Relaxed structures: CaCuSn

Films of CaCuSn with (100) faces were cut to different thicknesses. Each has the bulk's composition, and bare surfaces. Indices refer to the conventional cell of the ordered crystal (P4/nmm). The in-plane lattice was held at the bulk's, and all atoms relaxed.

CaCuSn (P4/nmm), relaxed in r2SCAN+D3(BJ)-ATM:
{"group": "P4/nmm", "origin": 2, "cell": {"a": 4.463, "c": 6.869}, "sites": [["Ca", "2c", 0.25, 0.25, 0.6895], ["Cu", "2a", 0.25, 0.75, 0], ["Sn", "2c", 0.25, 0.25, 0.2085]]}

The (100) surface of CaCuSn (P4/nmm), 4.4 Å film, relaxed in r2SCAN:
6
Lattice="4.489 0 0 0 6.9108 0 0 0 15.219" pbc="T T F"
Sn 2.245 5.487 6.377
Ca 2.245 2.186 6.548
Cu 0 6.809 6.777
Cu 2.245 0.102 8.442
Ca 0 4.725 8.671
Sn 0 1.424 8.842

The (100) surface of CaCuSn (P4/nmm), 4.4 Å film, relaxed in PBEsol:
6
Lattice="4.4398 0 0 0 6.867 0 0 0 15.219" pbc="T T F"
Sn 2.22 5.437 6.369
Ca 2.22 2.174 6.561
Cu 0 6.775 6.792
Cu 2.22 0.092 8.427
Ca 0 4.693 8.658
Sn 0 1.43 8.85

The (100) surface of CaCuSn (P4/nmm), 4.4 Å film, relaxed in r2SCAN+D3(BJ)-ATM:
6
Lattice="4.4634 0 0 0 6.8705 0 0 0 15.219" pbc="T T F"
Sn 2.232 5.453 6.365
Ca 2.232 2.172 6.539
Cu 0 6.776 6.779
Cu 2.232 0.095 8.44
Ca 0 4.698 8.68
Sn 0 1.418 8.854

The (100) surface of CaCuSn (P4/nmm), 6.7 Å film, relaxed in r2SCAN:
9
Lattice="4.489 0 0 0 6.9108 0 0 0 17.438" pbc="T T F"
Ca 2.245 2.086 6.435
Sn 2.245 5.562 6.369
Cu 0 6.821 6.724
Cu 2.245 0.013 8.719
Sn 0 1.574 8.719
Ca 0 4.733 8.719
Cu 0 6.821 10.714
Ca 2.245 2.086 11.003
Sn 2.245 5.562 11.069

The (100) surface of CaCuSn (P4/nmm), 6.7 Å film, relaxed in PBEsol:
9
Lattice="4.4398 0 0 0 6.867 0 0 0 17.438" pbc="T T F"
Ca 2.22 2.072 6.449
Sn 2.22 5.51 6.388
Cu 0 6.79 6.742
Cu 2.22 0.012 8.719
Sn 0 1.576 8.719
Ca 0 4.702 8.719
Cu 0 6.79 10.696
Ca 2.22 2.072 10.989
Sn 2.22 5.51 11.05

The (100) surface of CaCuSn (P4/nmm), 6.7 Å film, relaxed in r2SCAN+D3(BJ)-ATM:
9
Lattice="4.4634 0 0 0 6.8705 0 0 0 17.438" pbc="T T F"
Ca 2.232 2.08 6.434
Sn 2.232 5.519 6.367
Cu 0 6.786 6.732
Cu 2.232 0.006 8.719
Sn 0 1.574 8.719
Ca 0 4.703 8.719
Cu 0 6.786 10.706
Ca 2.232 2.08 11.004
Sn 2.232 5.519 11.071

The (100) surface of CaCuSn (P4/nmm), 8.9 Å film, relaxed in r2SCAN:
12
Lattice="4.489 0 0 0 6.9108 0 0 0 19.657" pbc="T T F"
Sn 2.245 5.623 6.275
Ca 2.245 2.121 6.481
Cu 0 6.855 6.699
Ca 0 4.753 8.646
Cu 2.245 6.903 8.65
Sn 0 1.496 8.743
Sn 2.245 5.415 10.914
Cu 0 0.008 11.007
Ca 2.245 2.158 11.011
Cu 2.245 0.056 12.958
Ca 0 4.79 13.176
Sn 0 1.287 13.382

The (100) surface of CaCuSn (P4/nmm), 8.9 Å film, relaxed in PBEsol:
12
Lattice="4.4398 0 0 0 6.867 0 0 0 19.657" pbc="T T F"
Sn 2.22 5.57 6.296
Ca 2.22 2.108 6.519
Cu 0 6.825 6.738
Ca 0 4.714 8.648
Cu 2.22 6.859 8.645
Sn 0 1.493 8.782
Sn 2.22 5.374 10.875
Cu 0 0.008 11.012
Ca 2.22 2.153 11.008
Cu 2.22 0.042 12.919
Ca 0 4.759 13.138
Sn 0 1.297 13.361

The (100) surface of CaCuSn (P4/nmm), 8.9 Å film, relaxed in r2SCAN+D3(BJ)-ATM:
12
Lattice="4.4634 0 0 0 6.8705 0 0 0 19.657" pbc="T T F"
Sn 2.232 5.581 6.28
Ca 2.232 2.117 6.487
Cu 0 6.818 6.714
Ca 0 4.72 8.652
Cu 2.232 6.862 8.652
Sn 0 1.496 8.753
Sn 2.232 5.375 10.904
Cu 0 0.009 11.005
Ca 2.232 2.151 11.005
Cu 2.232 0.052 12.943
Ca 0 4.754 13.17
Sn 0 1.289 13.377

The (100) surface of CaCuSn (P4/nmm), 11.1 Å film, relaxed in r2SCAN:
15
Lattice="4.489 0 0 0 6.9108 0 0 0 21.876" pbc="T T F"
Sn 2.245 5.653 6.323
Ca 2.245 2.113 6.464
Cu 0 6.84 6.592
Sn 0 1.449 8.678
Ca 0 4.747 8.676
Cu 2.245 6.893 8.756
Ca 2.245 2.119 10.938
Sn 2.245 5.4 10.938
Cu 0 6.902 10.938
Cu 2.245 6.893 13.12
Sn 0 1.449 13.198
Ca 0 4.747 13.2
Cu 0 6.84 15.284
Ca 2.245 2.113 15.412
Sn 2.245 5.653 15.553

The (100) surface of CaCuSn (P4/nmm), 11.1 Å film, relaxed in PBEsol:
15
Lattice="4.4398 0 0 0 6.867 0 0 0 21.876" pbc="T T F"
Sn 2.22 5.594 6.361
Ca 2.22 2.094 6.499
Cu 0 6.808 6.642
Sn 0 1.451 8.717
Ca 0 4.71 8.693
Cu 2.22 6.85 8.757
Ca 2.22 2.119 10.938
Sn 2.22 5.379 10.938
Cu 0 6.859 10.938
Cu 2.22 6.85 13.119
Sn 0 1.451 13.159
Ca 0 4.71 13.183
Cu 0 6.808 15.234
Ca 2.22 2.094 15.377
Sn 2.22 5.594 15.515

The (100) surface of CaCuSn (P4/nmm), 11.1 Å film, relaxed in r2SCAN+D3(BJ)-ATM:
15
Lattice="4.4634 0 0 0 6.8705 0 0 0 21.876" pbc="T T F"
Sn 2.232 5.606 6.334
Ca 2.232 2.108 6.473
Cu 0 6.801 6.615
Sn 0 1.45 8.692
Ca 0 4.713 8.688
Cu 2.232 6.852 8.758
Ca 2.232 2.114 10.938
Sn 2.232 5.368 10.938
Cu 0 6.863 10.938
Cu 2.232 6.852 13.118
Sn 0 1.45 13.184
Ca 0 4.713 13.188
Cu 0 6.801 15.26
Ca 2.232 2.108 15.403
Sn 2.232 5.606 15.542
